Hexagonal La2ScGaO6 from first principles

This crystal was derived from La2ScAlO6 (P-6m2; itself made from YAlO3 by substitution) by replacing Al by Ga.

Method
Structure relaxed by PBE in our DFT code. Also run on that structure: the hybrid HSE06 (our DFT code) and r2SCAN (VASP). Relaxed separately: the machine-learned potential SevenNet-0.

Computing times, on virtual CPUs of a shared Intel Xeon (Granite Rapids) server
Method | k-points | One run
PBE (our DFT code) | 10×10×3 | 74 s on 1 CPU
r2SCAN (VASP) | 10×10×3 | not given
HSE06 (our DFT code) | 5×5×2 | 1.8 min on 2 CPUs
SevenNet-0 | n/a | under 1 s on 1 CPU
One run is the wall time to compute the 10-atom cell from scratch, at fixed geometry with those k-points, plus any analysis of its bands, orbitals and charges, which differs between methods.

A machine-learned potential finds that this structure, once disturbed, distorts and gains at least 27 meV per atom. In PBE, the valence edge lies off the points of symmetry and was only roughly located, which at times puts the hole mass 10% or more off.

Structure
The crystal is hexagonal (P-6m2). Its primitive cell in extended XYZ format, in Å:
10
Lattice="3.7961 0 0 -1.8981 3.2875 0 0 0 11.9076" pbc="T T T"
O 0 2.192 7.809
O 0 0 2.032
O 0 0 9.875
O 0 2.192 4.099
O 1.898 1.096 5.954
O 1.898 1.096 0
Ga 0 2.192 5.954
Sc 0 0 0
La 1.898 1.096 8.826
La 1.898 1.096 3.081

La has 7 O at 2.42 to 2.87 Å; Sc has 5 O at 2.03 to 2.19 Å; Ga has 5 O at 1.85 to 2.19 Å.

Properties
Property | Method and value
Band gap (eV) | PBE gives 3.06, HSE06 gives 4.60, r2SCAN gives 3.52
Formation energy (eV/atom) | PBE gives −3.012
Volume per atom (Å³) | PBE gives 14.86, SevenNet-0 gives 14.86
Bulk modulus (GPa) | SevenNet-0 gives 141
Harmonic-mean electron mass (m_e) | PBE gives 0.647
Harmonic-mean hole mass (m_e) | PBE gives 2.52

In PBE the gap is indirect; the valence edge is mainly O p.

Stability
At 0 K, SevenNet-0 finds it unstable, with imaginary vibration in a supercell of 40 atoms (down to 86i cm⁻¹).